Relaxed structures: Si6Ge5Sn

In Si6Ge5Sn, one Si atom in 18 (site 4 of 6) was replaced by P or Mn. All runs used one cell of 36 atoms, in which the atoms and the lattice relaxed.

P substituting for Si (site 4 of 6) in Si6Ge5Sn (P3m1), 1 in 18, relaxed in PBEsol (VASP):
{"group": "P31m", "cell": {"a": 6.889, "c": 19.421}, "sites": [["Ge", "3c", 0, 0.3306, 0.4677], ["Ge", "3c", 0, 0.3336, 0.8304], ["Ge", "3c", 0, 0.3344, 0.957], ["Ge", "3c", 0, 0.665, 0.5098], ["Ge", "3c", 0, 0.6685, 0.9993], ["P", "1a", 0, 0, 0.2787], ["Si", "1a", 0, 0, 0.1593], ["Si", "1a", 0, 0, 0.6699], ["Si", "1a", 0, 0, 0.7911], ["Si", "2b", "1/3", "2/3", 0.1571], ["Si", "2b", "1/3", "2/3", 0.2772], ["Si", "2b", "1/3", "2/3", 0.6703], ["Si", "2b", "1/3", "2/3", 0.7911], ["Si", "3c", 0, 0.6662, 0.6338], ["Si", "3c", 0, 0.6671, 0.1229], ["Sn", "3c", 0, 0.3347, 0.3322]]}

Mn substituting for Si (site 4 of 6) in Si6Ge5Sn (P3m1), 1 in 18, spin-polarized, relaxed in PBEsol (VASP):
{"group": "P31m", "cell": {"a": 6.812, "c": 19.758}, "sites": [["Ge", "3c", 0, 0.3311, 0.5127], ["Ge", "3c", 0, 0.3383, 0.9978], ["Ge", "3c", 0, 0.664, 0.4695], ["Ge", "3c", 0, 0.6682, 0.8307], ["Ge", "3c", 0, 0.6702, 0.9548], ["Mn", "1a", 0, 0, 0.2648], ["Si", "1a", 0, 0, 0.1478], ["Si", "1a", 0, 0, 0.6712], ["Si", "1a", 0, 0, 0.79], ["Si", "2b", "1/3", "2/3", 0.1602], ["Si", "2b", "1/3", "2/3", 0.2805], ["Si", "2b", "1/3", "2/3", 0.672], ["Si", "2b", "1/3", "2/3", 0.7912], ["Si", "3c", 0, 0.3336, 0.6342], ["Si", "3c", 0, 0.337, 0.1194], ["Sn", "3c", 0, 0.6905, 0.3368]]}
